Relaxed structures: Nb3WO8

Biaxial strain was applied to Nb3WO8 in the (001) plane. Positive strain is tensile. Indices refer to the conventional cell of the ordered crystal (C2/m). On the tetragonal axes of the simpler crystal in which Nb and W aren't told apart, (001) is of the type {100}. The atoms and the rest of the lattice relaxed, so that the only stress is the imposed one.

Nb3WO8 (C2/m), unstable to distortion according to a learned potential, relaxed in r2SCAN:
{"group": "C2/m", "cell": {"a": 9.915, "b": 5.663, "c": 4.951, "beta": 90.19}, "sites": [["Nb", "2d", 0, 0.5, 0.5], ["Nb", "4e", 0.25, 0.25, 0], ["O", "4i", 0.1405, 0, 0.7771], ["O", "4i", 0.1419, 0.5, 0.786], ["O", "8j", 0.1058, 0.2437, 0.2872], ["W", "2c", 0, 0, 0.5]]}

Nb3WO8 (C2/m), -0.75% biaxial strain in the (001) plane, relaxed in r2SCAN:
{"group": "C2/m", "cell": {"a": 9.841, "b": 5.62, "c": 4.995, "beta": 90.21}, "sites": [["Nb", "2d", 0, 0.5, 0.5], ["Nb", "4e", 0.25, 0.25, 0], ["O", "4i", 0.1388, 0, 0.7795], ["O", "4i", 0.1396, 0.5, 0.7894], ["O", "8j", 0.108, 0.2437, 0.2902], ["W", "2c", 0, 0, 0.5]]}

Nb3WO8 (C2/m), -0.75% biaxial strain in the (001) plane, relaxed in PBEsol:
{"group": "C2/m", "cell": {"a": 9.816, "b": 5.594, "c": 4.985, "beta": 90.19}, "sites": [["Nb", "2d", 0, 0.5, 0.5], ["Nb", "4e", 0.25, 0.25, 0], ["O", "4i", 0.1395, 0, 0.781], ["O", "4i", 0.1399, 0.5, 0.7903], ["O", "8j", 0.1077, 0.2433, 0.2912], ["W", "2c", 0, 0, 0.5]]}

Nb3WO8 (C2/m), -1.5% biaxial strain in the (001) plane, relaxed in r2SCAN:
{"group": "C2/m", "cell": {"a": 9.767, "b": 5.577, "c": 5.036, "beta": 90.21}, "sites": [["Nb", "2d", 0, 0.5, 0.5], ["Nb", "4e", 0.25, 0.25, 0], ["O", "4i", 0.1367, 0, 0.7825], ["O", "4i", 0.1372, 0.5, 0.7931], ["O", "8j", 0.1104, 0.2438, 0.2937], ["W", "2c", 0, 0, 0.5]]}

Nb3WO8 (C2/m), -1.5% biaxial strain in the (001) plane, relaxed in PBEsol:
{"group": "C2/m", "cell": {"a": 9.742, "b": 5.552, "c": 5.027, "beta": 90.18}, "sites": [["Nb", "2d", 0, 0.5, 0.5], ["Nb", "4e", 0.25, 0.25, 0], ["O", "4i", 0.1375, 0.5, 0.7934], ["O", "4i", 0.1376, 0, 0.7834], ["O", "8j", 0.1099, 0.2434, 0.2942], ["W", "2c", 0, 0, 0.5]]}

Nb3WO8 (C2/m), -2.25% biaxial strain in the (001) plane, relaxed in r2SCAN:
{"group": "C2/m", "cell": {"a": 9.693, "b": 5.535, "c": 5.075, "beta": 90.22}, "sites": [["Nb", "2d", 0, 0.5, 0.5], ["Nb", "4e", 0.25, 0.25, 0], ["O", "4i", 0.1345, 0.5, 0.7969], ["O", "4i", 0.1345, 0, 0.7856], ["O", "8j", 0.113, 0.2439, 0.2974], ["W", "2c", 0, 0, 0.5]]}

Nb3WO8 (C2/m), -2.25% biaxial strain in the (001) plane, relaxed in PBEsol:
{"group": "C2/m", "cell": {"a": 9.668, "b": 5.51, "c": 5.067, "beta": 90.18}, "sites": [["Nb", "2d", 0, 0.5, 0.5], ["Nb", "4e", 0.25, 0.25, 0], ["O", "4i", 0.135, 0.5, 0.7968], ["O", "4i", 0.1354, 0, 0.7861], ["O", "8j", 0.1124, 0.2434, 0.2977], ["W", "2c", 0, 0, 0.5]]}

Nb3WO8 (C2/m), -2.25% biaxial strain in the (001) plane, other dimensions held, relaxed in r2SCAN:
{"group": "C2/m", "cell": {"a": 9.693, "b": 5.535, "c": 4.951, "beta": 90.19}, "sites": [["Nb", "2d", 0, 0.5, 0.5], ["Nb", "4e", 0.25, 0.25, 0], ["O", "4i", 0.132, 0.5, 0.8022], ["O", "4i", 0.1321, 0, 0.792], ["O", "8j", 0.1154, 0.2438, 0.3022], ["W", "2c", 0, 0, 0.5]]}

Nb3WO8 (C2/m), -2.25% biaxial strain in the (001) plane, other dimensions held, relaxed in PBEsol:
{"group": "C2/m", "cell": {"a": 9.668, "b": 5.51, "c": 4.94, "beta": 90.19}, "sites": [["Nb", "2d", 0, 0.5, 0.5], ["Nb", "4e", 0.25, 0.25, 0], ["O", "4i", 0.1326, 0.5, 0.8021], ["O", "4i", 0.1332, 0, 0.7923], ["O", "8j", 0.1147, 0.2434, 0.3022], ["W", "2c", 0, 0, 0.5]]}
